Relaxed structures: Bi4Se3

In Bi4Se3, one Se atom in 12 (3-fold site) was replaced by Cl or Te. All runs used one cell of 28 atoms, in which the atoms and the lattice relaxed.

Bi4Se3 (R-3m), relaxed in r2SCAN+D3(BJ)-ATM+SOC (our DFT code):
{"group": "R-3m", "cell": {"a": 4.288, "c": 40.608}, "sites": [["Bi", "6c", 0, 0, 0.1449], ["Bi", "6c", 0, 0, 0.2878], ["Se", "3a", 0, 0, 0], ["Se", "6c", 0, 0, 0.4162]]}

Cl substituting for Se (3-fold site) in Bi4Se3 (R-3m), 1 in 12, relaxed in r2SCAN+D3(BJ) (our DFT code):
{"group": "R3m", "cell": {"a": 8.625, "c": 40.148}, "sites": [["Bi", "3a", 0, 0, 0.145], ["Bi", "3a", 0, 0, 0.2877], ["Bi", "3a", 0, 0, 0.712], ["Bi", "3a", 0, 0, 0.8541], ["Bi", "9b", 0.001, 0.5005, 0.8541], ["Bi", "9b", 0.1667, 0.3334, 0.4788], ["Bi", "9b", 0.1686, 0.3372, 0.0463], ["Bi", "9b", 0.172, 0.3441, 0.6222], ["Cl", "3a", 0, 0, 0.5867], ["Se", "3a", 0, 0, 0.4159], ["Se", "3a", 0, 0, 0.9966], ["Se", "9b", 0.0017, 0.5008, 0.9997], ["Se", "9b", 0.0038, 0.5019, 0.5846], ["Se", "9b", 0.1667, 0.3334, 0.7484]]}

Cl substituting for Se (3-fold site) in Bi4Se3 (R-3m), 1 in 12, relaxed in rVV10 (our DFT code):
{"group": "R3m", "cell": {"a": 8.798, "c": 40.082}, "sites": [["Bi", "3a", 0, 0, 0.2126], ["Bi", "3a", 0, 0, 0.3549], ["Bi", "3a", 0, 0, 0.6448], ["Bi", "3a", 0, 0, 0.7864], ["Bi", "9b", 0.0011, 0.5006, 0.3548], ["Bi", "9b", 0.1668, 0.3337, 0.9785], ["Bi", "9b", 0.1687, 0.3374, 0.5473], ["Bi", "9b", 0.1715, 0.3431, 0.1212], ["Cl", "3a", 0, 0, 0.0847], ["Se", "3a", 0, 0, 0.4963], ["Se", "3a", 0, 0, 0.9181], ["Se", "9b", 0.0018, 0.5009, 0.0825], ["Se", "9b", 0.1667, 0.3335, 0.8329], ["Se", "9b", 0.167, 0.334, 0.2503]]}

Cl substituting for Se (3-fold site) in Bi4Se3 (R-3m), 1 in 12, relaxed in r2SCAN+D3(BJ)-ATM+SOC (our DFT code):
{"group": "R3m", "cell": {"a": 8.622, "c": 40.45}, "sites": [["Bi", "3a", 0, 0, 0.145], ["Bi", "3a", 0, 0, 0.2881], ["Bi", "3a", 0, 0, 0.7124], ["Bi", "3a", 0, 0, 0.8555], ["Bi", "9b", 0.0008, 0.5004, 0.8552], ["Bi", "9b", 0.0051, 0.5025, 0.287], ["Bi", "9b", 0.011, 0.5055, 0.7111], ["Bi", "9b", 0.1672, 0.3344, 0.4787], ["Cl", "3a", 0, 0, 0.4158], ["Se", "3a", 0, 0, 0.0033], ["Se", "3a", 0, 0, 0.5832], ["Se", "9b", 0.1673, 0.3346, 0.9175], ["Se", "9b", 0.1678, 0.3357, 0.7494], ["Se", "9b", 0.1679, 0.3357, 0.3334]]}

Cl substituting for Se (3-fold site) in Bi4Se3 (R-3m), 1 in 12, relaxed in SCAN+rVV10 (VASP):
{"group": "R3m", "cell": {"a": 8.629, "c": 39.411}, "sites": [["Bi", "3a", 0, 0, 0.2137], ["Bi", "3a", 0, 0, 0.3553], ["Bi", "3a", 0, 0, 0.6453], ["Bi", "3a", 0, 0, 0.7877], ["Bi", "9b", 0.0008, 0.5004, 0.3548], ["Bi", "9b", 0.0047, 0.5024, 0.7859], ["Bi", "9b", 0.0106, 0.5053, 0.2118], ["Bi", "9b", 0.1675, 0.335, 0.9789], ["Cl", "3a", 0, 0, 0.9155], ["Se", "3a", 0, 0, 0.0816], ["Se", "3a", 0, 0, 0.5035], ["Se", "9b", 0.0001, 0.5, 0.5004], ["Se", "9b", 0.0005, 0.5003, 0.0831], ["Se", "9b", 0.1676, 0.3352, 0.2508]]}

Cl substituting for Se (3-fold site) in Bi4Se3 (R-3m), 1 in 12, relaxed in HSE06+D3(BJ) (our DFT code):
{"group": "R3m", "cell": {"a": 8.521, "c": 38.54}, "sites": [["Bi", "3a", 0, 0, 0.2134], ["Bi", "3a", 0, 0, 0.3554], ["Bi", "3a", 0, 0, 0.6451], ["Bi", "3a", 0, 0, 0.7876], ["Bi", "9b", 0.0001, 0.5, 0.6452], ["Bi", "9b", 0.0008, 0.5004, 0.3556], ["Bi", "9b", 0.0038, 0.5019, 0.7861], ["Bi", "9b", 0.0107, 0.5053, 0.2118], ["Cl", "3a", 0, 0, 0.9151], ["Se", "3a", 0, 0, 0.0817], ["Se", "3a", 0, 0, 0.5032], ["Se", "9b", 0.0002, 0.5001, 0.5004], ["Se", "9b", 0.0008, 0.5004, 0.0827], ["Se", "9b", 0.1676, 0.3352, 0.2511]]}

Cl substituting for Se (3-fold site) in Bi4Se3 (R-3m), 1 in 12, relaxed in LDA (CP2K):
{"group": "R3m", "cell": {"a": 8.543, "c": 38.769}, "sites": [["Bi", "3a", 0, 0, 0.2137], ["Bi", "3a", 0, 0, 0.3555], ["Bi", "3a", 0, 0, 0.6449], ["Bi", "3a", 0, 0, 0.7874], ["Bi", "9b", 0.001, 0.5005, 0.3551], ["Bi", "9b", 0.004, 0.502, 0.7858], ["Bi", "9b", 0.0093, 0.5046, 0.2122], ["Bi", "9b", 0.1673, 0.3346, 0.9786], ["Cl", "3a", 0, 0, 0.9169], ["Se", "3a", 0, 0, 0.0807], ["Se", "3a", 0, 0, 0.5033], ["Se", "9b", 0.0001, 0.5001, 0.082], ["Se", "9b", 0.1667, 0.3334, 0.8337], ["Se", "9b", 0.1674, 0.3348, 0.2518]]}

Te substituting for Se (3-fold site) in Bi4Se3 (R-3m), 1 in 12, relaxed in r2SCAN+D3(BJ) (our DFT code):
{"group": "R3m", "cell": {"a": 8.567, "c": 40.962}, "sites": [["Bi", "3a", 0, 0, 0.1426], ["Bi", "3a", 0, 0, 0.2888], ["Bi", "3a", 0, 0, 0.7122], ["Bi", "3a", 0, 0, 0.8543], ["Bi", "9b", 0.0068, 0.5034, 0.8526], ["Bi", "9b", 0.1673, 0.3347, 0.046], ["Bi", "9b", 0.1675, 0.335, 0.4788], ["Bi", "9b", 0.1701, 0.3402, 0.6223], ["Se", "3a", 0, 0, 0.0021], ["Se", "3a", 0, 0, 0.4161], ["Se", "9b", 0.002, 0.501, 0.4154], ["Se", "9b", 0.002, 0.501, 0.5855], ["Se", "9b", 0.0023, 0.5012, 0.0005], ["Te", "3a", 0, 0, 0.5805]]}

Te substituting for Se (3-fold site) in Bi4Se3 (R-3m), 1 in 12, relaxed in rVV10 (our DFT code):
{"group": "R3m", "cell": {"a": 8.764, "c": 40.741}, "sites": [["Bi", "3a", 0, 0, 0.2125], ["Bi", "3a", 0, 0, 0.3578], ["Bi", "3a", 0, 0, 0.6451], ["Bi", "3a", 0, 0, 0.7871], ["Bi", "9b", 0.0015, 0.5008, 0.7865], ["Bi", "9b", 0.0018, 0.5009, 0.355], ["Bi", "9b", 0.0074, 0.5037, 0.2117], ["Bi", "9b", 0.1701, 0.3403, 0.9802], ["Se", "3a", 0, 0, 0.0821], ["Se", "3a", 0, 0, 0.4978], ["Se", "9b", 0.1675, 0.3351, 0.2498], ["Se", "9b", 0.1677, 0.3354, 0.4161], ["Se", "9b", 0.1677, 0.3354, 0.8329], ["Te", "3a", 0, 0, 0.9206]]}

Te substituting for Se (3-fold site) in Bi4Se3 (R-3m), 1 in 12, relaxed in r2SCAN+D3(BJ)-ATM+SOC (our DFT code):
{"group": "R3m", "cell": {"a": 8.602, "c": 40.883}, "sites": [["Bi", "3a", 0, 0, 0.2114], ["Bi", "3a", 0, 0, 0.358], ["Bi", "3a", 0, 0, 0.6449], ["Bi", "3a", 0, 0, 0.788], ["Bi", "9b", 0.0014, 0.5007, 0.7873], ["Bi", "9b", 0.002, 0.501, 0.3554], ["Bi", "9b", 0.0073, 0.5037, 0.2109], ["Bi", "9b", 0.1697, 0.3394, 0.9801], ["Se", "3a", 0, 0, 0.0833], ["Se", "3a", 0, 0, 0.498], ["Se", "9b", 0.1674, 0.3349, 0.4173], ["Se", "9b", 0.1675, 0.335, 0.2484], ["Se", "9b", 0.1675, 0.3351, 0.8328], ["Te", "3a", 0, 0, 0.9195]]}

Te substituting for Se (3-fold site) in Bi4Se3 (R-3m), 1 in 12, relaxed in SCAN+rVV10 (VASP):
{"group": "R3m", "cell": {"a": 8.59, "c": 40.026}, "sites": [["Bi", "3a", 0, 0, 0.2123], ["Bi", "3a", 0, 0, 0.3571], ["Bi", "3a", 0, 0, 0.6453], ["Bi", "3a", 0, 0, 0.7871], ["Bi", "9b", 0.001, 0.5005, 0.7866], ["Bi", "9b", 0.0017, 0.5008, 0.3548], ["Bi", "9b", 0.0067, 0.5034, 0.212], ["Bi", "9b", 0.1695, 0.3389, 0.9801], ["Se", "3a", 0, 0, 0.0821], ["Se", "3a", 0, 0, 0.4978], ["Se", "9b", 0.1673, 0.3346, 0.25], ["Se", "9b", 0.1675, 0.335, 0.833], ["Se", "9b", 0.1676, 0.3351, 0.4159], ["Te", "3a", 0, 0, 0.9213]]}

Te substituting for Se (3-fold site) in Bi4Se3 (R-3m), 1 in 12, relaxed in HSE06+D3(BJ) (our DFT code):
{"group": "R3m", "cell": {"a": 8.45, "c": 39.451}, "sites": [["Bi", "3a", 0, 0, 0.1416], ["Bi", "3a", 0, 0, 0.2876], ["Bi", "3a", 0, 0, 0.7128], ["Bi", "3a", 0, 0, 0.8553], ["Bi", "9b", 0.0081, 0.5041, 0.8534], ["Bi", "9b", 0.1674, 0.3349, 0.0469], ["Bi", "9b", 0.1675, 0.3349, 0.4782], ["Bi", "9b", 0.1701, 0.3403, 0.6215], ["Se", "3a", 0, 0, 0.0024], ["Se", "3a", 0, 0, 0.4185], ["Se", "9b", 0.0017, 0.5009, 0.5831], ["Se", "9b", 0.0022, 0.5011, 0.0004], ["Se", "9b", 0.0025, 0.5013, 0.4176], ["Te", "3a", 0, 0, 0.5786]]}

Te substituting for Se (3-fold site) in Bi4Se3 (R-3m), 1 in 12, relaxed in LDA (CP2K):
{"group": "R3m", "cell": {"a": 8.516, "c": 39.361}, "sites": [["Bi", "3a", 0, 0, 0.145], ["Bi", "3a", 0, 0, 0.2871], ["Bi", "3a", 0, 0, 0.7127], ["Bi", "3a", 0, 0, 0.8582], ["Bi", "9b", 0.0016, 0.5008, 0.2864], ["Bi", "9b", 0.0017, 0.5009, 0.8552], ["Bi", "9b", 0.0076, 0.5038, 0.7117], ["Bi", "9b", 0.1702, 0.3404, 0.4802], ["Se", "3a", 0, 0, 0.581], ["Se", "3a", 0, 0, 0.9976], ["Se", "9b", 0.1676, 0.3352, 0.7508], ["Se", "9b", 0.1677, 0.3353, 0.3329], ["Se", "9b", 0.1677, 0.3354, 0.9151], ["Te", "3a", 0, 0, 0.4214]]}
